Crystal record: TaVMoC2 (R3m)

This crystal was modelled from TiVMoC2 (R3m; itself made from Ta2VC2 by substitution) by replacing Ti by Ta.

How was it computed?
Structure relaxed by PBE in the program VASP. Relaxed separately: the machine-learned potential PET-OMAD-S.

Computing times, on virtual CPUs of a shared server
Method | k-points | One run
PBE (VASP) | 14×14×14 | not given
r2SCAN (GPAW) | 14×14×14 | 24 min on 6 CPUs
PET-OMAD-S | n/a | under 1 s on 1 CPU
One run is the wall time to compute the 5-atom cell from scratch, at fixed geometry with those k-points, plus any analysis of its bands, orbitals and charges, which differs between methods.

The formation energy's elemental references include diamond-cubic C. The plasma energy is the unscreened one, from the bands' slopes on the Fermi surface, which was sampled on a fine grid of its own, and not on the k-mesh. It is not the plasmon's energy, which is shifted by transitions between bands. Among metals that have been measured, Drude fits to optical data mostly come within 10% of such values for simple and noble metals. They are up to about 40% lower for transition metals and their compounds, and lower still for strongly correlated ones. The mean over directions is a root mean square. Spin-orbit coupling can matter with Ta: in tests on metals with 5d elements, it lowered the plasma energy by 5% typically and 17% at most. The product ρλ of resistivity and mean free path follows from the Fermi surface alone, which was sampled on a fine grid of its own, and not on the k-mesh. It assumes one mean free path λ for all electrons, and gives neither ρ nor λ by itself. The smaller it is, the less resistivity a thin film's or wire's surfaces add. As a guide to real films it is rough: among metals that have been measured, fits to resistivity against thickness match it for some, and are larger for most, at times tenfold. The mean over directions is a harmonic one. Spin-orbit coupling can matter with Ta: in tests on W and Pt, it raised ρλ by 10 to 25%.

What does the calculation predict?
Formation energy (eV/atom): PBE gives −0.416, PET-OMAD-S gives −0.467
Volume per atom (Å³): PBE gives 11.57, PET-OMAD-S gives 11.25
Drude plasma energy (mean over directions), in eV: PBE gives 5.47
Resistivity times mean free path, ρλ (mean over directions), in 10⁻¹⁶ Ω m²: PBE gives 7.9

It has no band gap in PBE, and the states at the Fermi level are mainly V d, Mo d and Ta d.

What is known of its stability?
At 0 K, PET-OMAD-S finds no imaginary vibration in a supercell of 80 atoms.

Where are the atoms?
Trigonal, R3m (No. 160, hexagonal axes), with a = 3.056 Å, c = 21.459 Å
C 3a (0, 0, 0.6094), 3a (0, 0, 0.3883)
Ta 3a (0, 0, 0.7790)
V 3a (0, 0, 0.9996)
Mo 3a (0, 0, 0.2237)